Tetragonal SmMn4Ni6Ga2 from first principles

The starting structure is that of HoNi10Si2 (P4/nmm), with Ho replaced by Sm, the Ni on one of its sites replaced by Mn, and Si replaced by Ga.

VASP relaxed the atoms and the lattice in PBE, with PBE PAW potentials (Mn_pv, Ni_pv, Ga_d, Sm_3), a 520 eV cutoff, Gaussian smearing of 0.1 eV and 3×3×6 k-points along the computed cell's own vectors. The spins are collinear and spin–orbit coupling is left out, so no moment has an orbital part. An atom's moment is the part within a sphere round it, so the atoms' moments needn't add up to the cell's. In a test, such moments on V to Ni lay typically 0.2 to 0.4 μB from measured ordered moments.

Computing times, on virtual CPUs of a shared server
Method | k-points | Work | Runs | Total CPU time
PBE (VASP) | 3×3×6 | 1 cell of 26 atoms, relaxed | 5 | 4.4 h
A total includes any relaxation, mostly from another method's geometry, and further runs for band edges, spin states, other properties or references, whose cells and meshes can differ.

The 4f electrons of Sm are frozen in the core, as in Sm³⁺, so no computed moment includes theirs. By Hund's rules the free ion has 0.71 μB, from spin and orbit together, and a crystal's field can lower that. The PBE formation energy is against the pure elements, each relaxed by the same method, and has no fitted corrections. In a test on known compounds, such values lay typically 0.05 eV per atom from measured enthalpies, and over 0.18 in one case of ten. It doesn't show whether the crystal is stable against other compounds.

Property | Method and value
Net spin moment of the 26-atom cell, without the 4f electrons of Sm | PBE gives 30.30 μB
Formation energy | PBE gives −0.164 eV/atom
Volume | PBE gives 13.75 Å³ per atom

In PBE the state given has parallel spins, and no gap or one of under 0.1 eV. Its spins started with sizes of 4 μB on Mn and 1.5 μB on Ni. The crystal was relaxed from a start with parallel spins. No other order was tried, so the true one is left open. The relaxation kept the symmetry of the atoms and their starting spins. Any distortions of under 0.02 Å were then averaged out.

The crystal is tetragonal (P4/nmm). Its 26-atom cell in JSON:
{"lattice_angstrom": [[8.5954, 0.0, 0.0], [0.0, 8.5954, 0.0], [0.0, 0.0, 4.8379]], "species": ["Mn", "Mn", "Mn", "Mn", "Mn", "Mn", "Mn", "Mn", "Ni", "Ni", "Ni", "Ni", "Ni", "Ni", "Ni", "Ni", "Ni", "Ni", "Ni", "Ni", "Ga", "Ga", "Ga", "Ga", "Sm", "Sm"], "fractional": [[0.2572, 0.0, 0.7705], [0.5, 0.2428, 0.7705], [0.5, 0.7572, 0.7705], [0.7428, 0.0, 0.7705], [0.2428, 0.5, 0.2295], [0.7572, 0.5, 0.2295], [0.0, 0.2572, 0.2295], [0.0, 0.7428, 0.2295], [0.25, 0.75, 0.0], [0.25, 0.25, 0.0], [0.75, 0.75, 0.0], [0.75, 0.25, 0.0], [0.8543, 0.0, 0.2638], [0.5, 0.6457, 0.2638], [0.5, 0.3543, 0.2638], [0.1457, 0.0, 0.2638], [0.6457, 0.5, 0.7362], [0.3543, 0.5, 0.7362], [0.0, 0.8543, 0.7362], [0.0, 0.1457, 0.7362], [0.25, 0.25, 0.5], [0.75, 0.25, 0.5], [0.25, 0.75, 0.5], [0.75, 0.75, 0.5], [0.5, 0.0, 0.2511], [0.0, 0.5, 0.7489]]}

Spin moments in μB, without the 4f electrons of Sm, in the same order of atoms:
PBE: 3.19 3.19 3.19 3.19 3.19 3.19 3.19 3.19 0.56 0.56 0.56 0.56 0.41 0.41 0.41 0.41 0.41 0.41 0.41 0.41 −0.08 −0.08 −0.08 −0.08 −0.16 −0.16